Relaxed structures: LaAlO3

Biaxial strain was applied to LaAlO3 in the (111) plane. Positive strain is tensile. The atoms and the rest of the lattice relaxed, so that the only stress is the imposed one.

LaAlO3 (Pm-3m), unstable to distortion according to a learned potential, relaxed in PBE+D4 (VASP):
{"group": "Pm-3m", "cell": {"a": 3.784}, "sites": [["Al", "1a", 0, 0, 0], ["La", "1b", 0.5, 0.5, 0.5], ["O", "3d", 0, 0, 0.5]]}

LaAlO3 (Pm-3m), -2% biaxial strain in the (111) plane, relaxed in PBEsol (our DFT code):
{"group": "R-3m", "cell": {"a": 5.227, "c": 6.599}, "sites": [["Al", "3a", 0, 0, 0], ["La", "3b", 0, 0, 0.5], ["O", "9d", 0, 0.5, 0.5]]}

LaAlO3 (Pm-3m), -2% biaxial strain in the (111) plane, relaxed in PBE+D4 (VASP):
{"group": "R-3m", "cell": {"a": 5.244, "c": 6.618}, "sites": [["Al", "3a", 0, 0, 0], ["La", "3b", 0, 0, 0.5], ["O", "9d", 0, 0.5, 0.5]]}

LaAlO3 (Pm-3m), -2% biaxial strain in the (111) plane, relaxed in r2SCAN (our DFT code):
{"group": "R-3m", "cell": {"a": 5.249, "c": 6.622}, "sites": [["Al", "3a", 0, 0, 0], ["La", "3b", 0, 0, 0.5], ["O", "9d", 0, 0.5, 0.5]]}

LaAlO3 (Pm-3m), -1% biaxial strain in the (111) plane, relaxed in PBEsol (our DFT code):
{"group": "R-3m", "cell": {"a": 5.281, "c": 6.565}, "sites": [["Al", "3a", 0, 0, 0], ["La", "3b", 0, 0, 0.5], ["O", "9d", 0, 0.5, 0.5]]}

LaAlO3 (Pm-3m), -1% biaxial strain in the (111) plane, relaxed in PBE+D4 (VASP):
{"group": "R-3m", "cell": {"a": 5.298, "c": 6.585}, "sites": [["Al", "3a", 0, 0, 0], ["La", "3b", 0, 0, 0.5], ["O", "9d", 0, 0.5, 0.5]]}

LaAlO3 (Pm-3m), -1% biaxial strain in the (111) plane, relaxed in r2SCAN (our DFT code):
{"group": "R-3m", "cell": {"a": 5.302, "c": 6.59}, "sites": [["Al", "3a", 0, 0, 0], ["La", "3b", 0, 0, 0.5], ["O", "9d", 0, 0.5, 0.5]]}

LaAlO3 (Pm-3m), +1% biaxial strain in the (111) plane, relaxed in PBEsol (our DFT code):
{"group": "R-3m", "cell": {"a": 5.387, "c": 6.502}, "sites": [["Al", "3a", 0, 0, 0], ["La", "3b", 0, 0, 0.5], ["O", "9d", 0, 0.5, 0.5]]}

LaAlO3 (Pm-3m), +1% biaxial strain in the (111) plane, relaxed in PBE+D4 (VASP):
{"group": "R-3m", "cell": {"a": 5.405, "c": 6.524}, "sites": [["Al", "3a", 0, 0, 0], ["La", "3b", 0, 0, 0.5], ["O", "9d", 0, 0.5, 0.5]]}

LaAlO3 (Pm-3m), +1% biaxial strain in the (111) plane, relaxed in r2SCAN (our DFT code):
{"group": "R-3m", "cell": {"a": 5.409, "c": 6.53}, "sites": [["Al", "3a", 0, 0, 0], ["La", "3b", 0, 0, 0.5], ["O", "9d", 0, 0.5, 0.5]]}

LaAlO3 (Pm-3m), +2% biaxial strain in the (111) plane, relaxed in PBEsol (our DFT code):
{"group": "R-3m", "cell": {"a": 5.441, "c": 6.473}, "sites": [["Al", "3a", 0, 0, 0], ["La", "3b", 0, 0, 0.5], ["O", "9d", 0, 0.5, 0.5]]}

LaAlO3 (Pm-3m), +2% biaxial strain in the (111) plane, relaxed in PBE+D4 (VASP):
{"group": "R-3m", "cell": {"a": 5.458, "c": 6.496}, "sites": [["Al", "3a", 0, 0, 0], ["La", "3b", 0, 0, 0.5], ["O", "9d", 0, 0.5, 0.5]]}

LaAlO3 (Pm-3m), +2% biaxial strain in the (111) plane, relaxed in r2SCAN (our DFT code):
{"group": "R-3m", "cell": {"a": 5.463, "c": 6.503}, "sites": [["Al", "3a", 0, 0, 0], ["La", "3b", 0, 0, 0.5], ["O", "9d", 0, 0.5, 0.5]]}

LaAlO3 (Pm-3m), +2% biaxial strain in the (111) plane, other dimensions held, relaxed in PBEsol (our DFT code):
{"group": "R-3m", "cell": {"a": 5.441, "c": 6.533}, "sites": [["Al", "3a", 0, 0, 0], ["La", "3b", 0, 0, 0.5], ["O", "9d", 0, 0.5, 0.5]]}

LaAlO3 (Pm-3m), +2% biaxial strain in the (111) plane, other dimensions held, relaxed in PBE+D4 (VASP):
{"group": "R-3m", "cell": {"a": 5.458, "c": 6.554}, "sites": [["Al", "3a", 0, 0, 0], ["La", "3b", 0, 0, 0.5], ["O", "9d", 0, 0.5, 0.5]]}

LaAlO3 (Pm-3m), +2% biaxial strain in the (111) plane, other dimensions held, relaxed in r2SCAN (our DFT code):
{"group": "R-3m", "cell": {"a": 5.463, "c": 6.559}, "sites": [["Al", "3a", 0, 0, 0], ["La", "3b", 0, 0, 0.5], ["O", "9d", 0, 0.5, 0.5]]}
